Relaxed structures: AuSi4Sb2

Biaxial strain was applied to AuSi4Sb2 in the (001) plane. Positive strain is tensile. Indices refer to the conventional cell of the ordered crystal (C2/m). The atoms and the rest of the lattice relaxed, so that the only stress is the imposed one.

AuSi4Sb2 (C2/m), relaxed in LDA (our DFT code):
{"group": "C2/m", "cell": {"a": 13.769, "b": 3.727, "c": 6.212, "beta": 114.38}, "sites": [["Au", "2a", 0, 0, 0], ["Sb", "4i", 0.1924, 0.5, 0.6871], ["Si", "4i", 0.0625, 0, 0.6932], ["Si", "4i", 0.1306, 0.5, 0.2191]]}

AuSi4Sb2 (C2/m), relaxed in HISS (our DFT code):
{"group": "C2/m", "cell": {"a": 13.738, "b": 3.765, "c": 6.291, "beta": 113.42}, "sites": [["Au", "2a", 0, 0, 0], ["Sb", "4i", 0.1876, 0.5, 0.6758], ["Si", "4i", 0.0614, 0, 0.6905], ["Si", "4i", 0.1318, 0.5, 0.2204]]}

AuSi4Sb2 (C2/m), -2% biaxial strain in the (001) plane, relaxed in r2SCAN (our DFT code):
{"group": "C2/m", "cell": {"a": 13.563, "b": 3.725, "c": 6.362, "beta": 112.9}, "sites": [["Au", "2a", 0, 0, 0], ["Sb", "4i", 0.1895, 0.5, 0.6754], ["Si", "4i", 0.0596, 0, 0.689], ["Si", "4i", 0.1324, 0.5, 0.2225]]}

AuSi4Sb2 (C2/m), -2% biaxial strain in the (001) plane, relaxed in PBEsol (VASP):
{"group": "C2/m", "cell": {"a": 13.573, "b": 3.678, "c": 6.307, "beta": 113.26}, "sites": [["Au", "2a", 0, 0, 0], ["Sb", "4i", 0.193, 0.5, 0.6824], ["Si", "4i", 0.0597, 0, 0.6904], ["Si", "4i", 0.1319, 0.5, 0.2221]]}

AuSi4Sb2 (C2/m), -2% biaxial strain in the (001) plane, relaxed in LDA (our DFT code):
{"group": "C2/m", "cell": {"a": 13.495, "b": 3.652, "c": 6.258, "beta": 113.28}, "sites": [["Au", "2a", 0, 0, 0], ["Sb", "4i", 0.1926, 0.5, 0.6824], ["Si", "4i", 0.0601, 0, 0.6905], ["Si", "4i", 0.132, 0.5, 0.2218]]}

AuSi4Sb2 (C2/m), -2% biaxial strain in the (001) plane, relaxed in HSE06 (our DFT code):
{"group": "C2/m", "cell": {"a": 13.508, "b": 3.697, "c": 6.354, "beta": 112.59}, "sites": [["Au", "2a", 0, 0, 0], ["Sb", "4i", 0.1893, 0.5, 0.6736], ["Si", "4i", 0.0592, 0, 0.6888], ["Si", "4i", 0.133, 0.5, 0.2226]]}

AuSi4Sb2 (C2/m), -2% biaxial strain in the (001) plane, relaxed in HISS (our DFT code):
{"group": "C2/m", "cell": {"a": 13.465, "b": 3.69, "c": 6.334, "beta": 112.51}, "sites": [["Au", "2a", 0, 0, 0], ["Sb", "4i", 0.1882, 0.5, 0.6716], ["Si", "4i", 0.0594, 0, 0.6885], ["Si", "4i", 0.1334, 0.5, 0.2227]]}

AuSi4Sb2 (C2/m), -1% biaxial strain in the (001) plane, relaxed in r2SCAN (our DFT code):
{"group": "C2/m", "cell": {"a": 13.701, "b": 3.763, "c": 6.341, "beta": 113.37}, "sites": [["Au", "2a", 0, 0, 0], ["Sb", "4i", 0.1892, 0.5, 0.6773], ["Si", "4i", 0.0606, 0, 0.69], ["Si", "4i", 0.1314, 0.5, 0.2214]]}

AuSi4Sb2 (C2/m), -1% biaxial strain in the (001) plane, relaxed in PBEsol (VASP):
{"group": "C2/m", "cell": {"a": 13.711, "b": 3.716, "c": 6.277, "beta": 113.85}, "sites": [["Au", "2a", 0, 0, 0], ["Sb", "4i", 0.1931, 0.5, 0.6852], ["Si", "4i", 0.061, 0, 0.6919], ["Si", "4i", 0.1312, 0.5, 0.2205]]}

AuSi4Sb2 (C2/m), -1% biaxial strain in the (001) plane, relaxed in LDA (our DFT code):
{"group": "C2/m", "cell": {"a": 13.633, "b": 3.69, "c": 6.233, "beta": 113.84}, "sites": [["Au", "2a", 0, 0, 0], ["Sb", "4i", 0.1926, 0.5, 0.6849], ["Si", "4i", 0.0614, 0, 0.6918], ["Si", "4i", 0.1314, 0.5, 0.2205]]}

AuSi4Sb2 (C2/m), -1% biaxial strain in the (001) plane, relaxed in HSE06 (our DFT code):
{"group": "C2/m", "cell": {"a": 13.645, "b": 3.735, "c": 6.329, "beta": 113.1}, "sites": [["Au", "2a", 0, 0, 0], ["Sb", "4i", 0.1893, 0.5, 0.6762], ["Si", "4i", 0.0604, 0, 0.69], ["Si", "4i", 0.1324, 0.5, 0.2215]]}

AuSi4Sb2 (C2/m), -1% biaxial strain in the (001) plane, relaxed in HISS (our DFT code):
{"group": "C2/m", "cell": {"a": 13.602, "b": 3.728, "c": 6.311, "beta": 113.0}, "sites": [["Au", "2a", 0, 0, 0], ["Sb", "4i", 0.188, 0.5, 0.6741], ["Si", "4i", 0.0605, 0, 0.6896], ["Si", "4i", 0.1326, 0.5, 0.2218]]}

AuSi4Sb2 (C2/m), +1% biaxial strain in the (001) plane, relaxed in r2SCAN (our DFT code):
{"group": "C2/m", "cell": {"a": 13.978, "b": 3.839, "c": 6.303, "beta": 114.16}, "sites": [["Au", "2a", 0, 0, 0], ["Sb", "4i", 0.1882, 0.5, 0.6805], ["Si", "4i", 0.0624, 0, 0.6916], ["Si", "4i", 0.1285, 0.5, 0.2188]]}

AuSi4Sb2 (C2/m), +1% biaxial strain in the (001) plane, relaxed in PBEsol (VASP):
{"group": "C2/m", "cell": {"a": 13.988, "b": 3.791, "c": 6.233, "beta": 114.93}, "sites": [["Au", "2a", 0, 0, 0], ["Sb", "4i", 0.1927, 0.5, 0.6894], ["Si", "4i", 0.0632, 0, 0.6945], ["Si", "4i", 0.1297, 0.5, 0.2173]]}

AuSi4Sb2 (C2/m), +1% biaxial strain in the (001) plane, relaxed in LDA (our DFT code):
{"group": "C2/m", "cell": {"a": 13.908, "b": 3.764, "c": 6.191, "beta": 114.93}, "sites": [["Au", "2a", 0, 0, 0], ["Sb", "4i", 0.1921, 0.5, 0.6891], ["Si", "4i", 0.0635, 0, 0.6945], ["Si", "4i", 0.1296, 0.5, 0.2175]]}

AuSi4Sb2 (C2/m), +1% biaxial strain in the (001) plane, relaxed in HSE06 (our DFT code):
{"group": "C2/m", "cell": {"a": 13.921, "b": 3.811, "c": 6.29, "beta": 113.98}, "sites": [["Au", "2a", 0, 0, 0], ["Sb", "4i", 0.1885, 0.5, 0.6799], ["Si", "4i", 0.0622, 0, 0.692], ["Si", "4i", 0.1306, 0.5, 0.219]]}

AuSi4Sb2 (C2/m), +1% biaxial strain in the (001) plane, relaxed in HISS (our DFT code):
{"group": "C2/m", "cell": {"a": 13.876, "b": 3.803, "c": 6.275, "beta": 113.79}, "sites": [["Au", "2a", 0, 0, 0], ["Sb", "4i", 0.187, 0.5, 0.6776], ["Si", "4i", 0.0622, 0, 0.6912], ["Si", "4i", 0.1302, 0.5, 0.2195]]}

AuSi4Sb2 (C2/m), +2% biaxial strain in the (001) plane, relaxed in r2SCAN (our DFT code):
{"group": "C2/m", "cell": {"a": 14.116, "b": 3.877, "c": 6.284, "beta": 114.48}, "sites": [["Au", "2a", 0, 0, 0], ["Sb", "4i", 0.1874, 0.5, 0.682], ["Si", "4i", 0.0631, 0, 0.6922], ["Si", "4i", 0.1264, 0.5, 0.2175]]}

AuSi4Sb2 (C2/m), +2% biaxial strain in the (001) plane, relaxed in PBEsol (VASP):
{"group": "C2/m", "cell": {"a": 14.127, "b": 3.828, "c": 6.209, "beta": 115.44}, "sites": [["Au", "2a", 0, 0, 0], ["Sb", "4i", 0.1922, 0.5, 0.6911], ["Si", "4i", 0.0643, 0, 0.6957], ["Si", "4i", 0.1286, 0.5, 0.215]]}

AuSi4Sb2 (C2/m), +2% biaxial strain in the (001) plane, relaxed in LDA (our DFT code):
{"group": "C2/m", "cell": {"a": 14.046, "b": 3.801, "c": 6.169, "beta": 115.46}, "sites": [["Au", "2a", 0, 0, 0], ["Sb", "4i", 0.1917, 0.5, 0.6908], ["Si", "4i", 0.0645, 0, 0.6958], ["Si", "4i", 0.1283, 0.5, 0.2155]]}

AuSi4Sb2 (C2/m), +2% biaxial strain in the (001) plane, relaxed in HSE06 (our DFT code):
{"group": "C2/m", "cell": {"a": 14.058, "b": 3.848, "c": 6.273, "beta": 114.38}, "sites": [["Au", "2a", 0, 0, 0], ["Sb", "4i", 0.1878, 0.5, 0.6815], ["Si", "4i", 0.063, 0, 0.6928], ["Si", "4i", 0.129, 0.5, 0.2176]]}

AuSi4Sb2 (C2/m), +2% biaxial strain in the (001) plane, relaxed in HISS (our DFT code):
{"group": "C2/m", "cell": {"a": 14.014, "b": 3.841, "c": 6.26, "beta": 114.19}, "sites": [["Au", "2a", 0, 0, 0], ["Sb", "4i", 0.1862, 0.5, 0.6794], ["Si", "4i", 0.0629, 0, 0.692], ["Si", "4i", 0.1283, 0.5, 0.2184]]}

AuSi4Sb2 (C2/m), +2% biaxial strain in the (001) plane, other dimensions held, relaxed in r2SCAN (our DFT code):
{"group": "C2/m", "cell": {"a": 14.116, "b": 3.877, "c": 6.342, "beta": 114.2}, "sites": [["Au", "2a", 0, 0, 0], ["Sb", "4i", 0.1865, 0.5, 0.6789], ["Si", "4i", 0.0623, 0, 0.6913], ["Si", "4i", 0.1265, 0.5, 0.2181]]}

AuSi4Sb2 (C2/m), +2% biaxial strain in the (001) plane, other dimensions held, relaxed in PBEsol (VASP):
{"group": "C2/m", "cell": {"a": 14.127, "b": 3.828, "c": 6.277, "beta": 114.83}, "sites": [["Au", "2a", 0, 0, 0], ["Sb", "4i", 0.1908, 0.5, 0.6865], ["Si", "4i", 0.063, 0, 0.6941], ["Si", "4i", 0.1281, 0.5, 0.216]]}

AuSi4Sb2 (C2/m), +2% biaxial strain in the (001) plane, other dimensions held, relaxed in LDA (our DFT code):
{"group": "C2/m", "cell": {"a": 14.046, "b": 3.801, "c": 6.233, "beta": 114.82}, "sites": [["Au", "2a", 0, 0, 0], ["Sb", "4i", 0.1903, 0.5, 0.6863], ["Si", "4i", 0.0633, 0, 0.6941], ["Si", "4i", 0.1279, 0.5, 0.2162]]}

AuSi4Sb2 (C2/m), +2% biaxial strain in the (001) plane, other dimensions held, relaxed in HSE06 (our DFT code):
{"group": "C2/m", "cell": {"a": 14.059, "b": 3.848, "c": 6.329, "beta": 114.03}, "sites": [["Au", "2a", 0, 0, 0], ["Sb", "4i", 0.1868, 0.5, 0.6781], ["Si", "4i", 0.0622, 0, 0.6917], ["Si", "4i", 0.1291, 0.5, 0.2183]]}

AuSi4Sb2 (C2/m), +2% biaxial strain in the (001) plane, other dimensions held, relaxed in HISS (our DFT code):
{"group": "C2/m", "cell": {"a": 14.014, "b": 3.841, "c": 6.311, "beta": 113.85}, "sites": [["Au", "2a", 0, 0, 0], ["Sb", "4i", 0.1853, 0.5, 0.6762], ["Si", "4i", 0.0622, 0, 0.691], ["Si", "4i", 0.1284, 0.5, 0.219]]}
